Relaxed structures: CaWO4

In CaWO4, every Ca atom was replaced by Mg or Zn. Each began in the structure of CaWO4, and the atoms and the lattice relaxed within its symmetry.

CaWO4 (I41/a), relaxed in MS1 (VASP):
{"group": "I4_1/a", "origin": 2, "cell": {"a": 5.293, "c": 11.497}, "sites": [["Ca", "4a", 0, 0.25, 0.125], ["O", "16f", 0.1502, 0.4921, 0.7103], ["W", "4b", 0, 0.25, 0.625]]}

MgWO4 (I41/a), unstable to distortion according to a learned potential, relaxed in MS1 (VASP):
{"group": "I4_1/a", "origin": 2, "cell": {"a": 4.961, "c": 10.823}, "sites": [["Mg", "4a", 0, 0.25, 0.125], ["O", "16f", 0.1812, 0.0036, 0.2884], ["W", "4b", 0, 0.25, 0.625]]}

ZnWO4 (I41/a), unstable to distortion according to a learned potential, relaxed in LDA (GPAW):
{"group": "I4_1/a", "origin": 2, "cell": {"a": 4.756, "c": 10.871}, "sites": [["O", "16f", 0.2345, 0.4873, 0.2032], ["W", "4a", 0, 0.25, 0.125], ["Zn", "4b", 0, 0.25, 0.625]]}
